Computed properties of Hg2Zn8SeS5Te4 (R3m)

This crystal was built from HgZn4Se3Te2 (R3m; itself made from ZnSe by substitution) by replacing 83.3% of the Se by S in an ordered pattern. Its cell repeats the parent's along one axis only, so it is a superlattice, whose gap and energy can be far from those of a well-mixed alloy.

PBEsol: plane-wave DFT, gave the structure
PET-OMAD-S: machine-learned potential, relaxed for itself

Computing times, on virtual CPUs of a shared Intel Xeon (Granite Rapids) server
Method | k-points | One run
PBEsol | 3×3×3 | 2.6 min on 2 CPUs
r2SCAN+SOC | 3×3×3 | 6.9 min on 6 CPUs
PET-OMAD-S | n/a | 2.7 s on 1 CPU
One run is the wall time to compute the 20-atom cell from scratch, at fixed geometry with those k-points, plus any analysis of its bands, orbitals and charges, which differs between methods.

The formation energy's elemental references include the S8 molecule. A review of the runs doubts the volume per atom from PBEsol, as the k-mesh, or the interpolation on it, may be too coarse.

Formation energy (eV/atom): PBEsol gives −0.413, PET-OMAD-S gives −0.487
Volume per atom (Å³): PBEsol gives 24.28, PET-OMAD-S gives 23.87
Bulk modulus (GPa): PET-OMAD-S gives 57

It has no band gap in PBEsol. With 4×4×4 k-points in place of 3×3×3, PBEsol gives a formation energy of −0.464 eV/atom. The force field Stillinger-Weber disagrees on the bulk modulus, giving 90 GPa.

At 0 K, PBEsol finds it unstable, with imaginary vibration at the zone centre (down to 27i cm⁻¹).

data_Hg2Zn8SeS5Te4
_symmetry_space_group_name_H-M 'R3m'
_symmetry_Int_Tables_number 160
_cell_length_a 4.1
_cell_length_b 4.1
_cell_length_c 100.051
_cell_angle_alpha 90
_cell_angle_beta 90
_cell_angle_gamma 120
loop_
_atom_site_label
_atom_site_fract_x
_atom_site_fract_y
_atom_site_fract_z
Zn1 0 0 0.0009
Zn2 0 0 0.5021
Zn3 0 0 0.6994
Zn4 0 0 0.1981
Zn5 0 0 0.894
Zn6 0 0 0.3952
Zn7 0 0 0.8064
Zn8 0 0 0.3053
Se1 0 0 0.6751
S1 0 0 0.175
S2 0 0 0.8711
S3 0 0 0.3723
S4 0 0 0.9777
S5 0 0 0.4789
Te1 0 0 0.5708
Te2 0 0 0.0719
Te3 0 0 0.78
Te4 0 0 0.2788
Hg1 0 0 0.598
Hg2 0 0 0.0992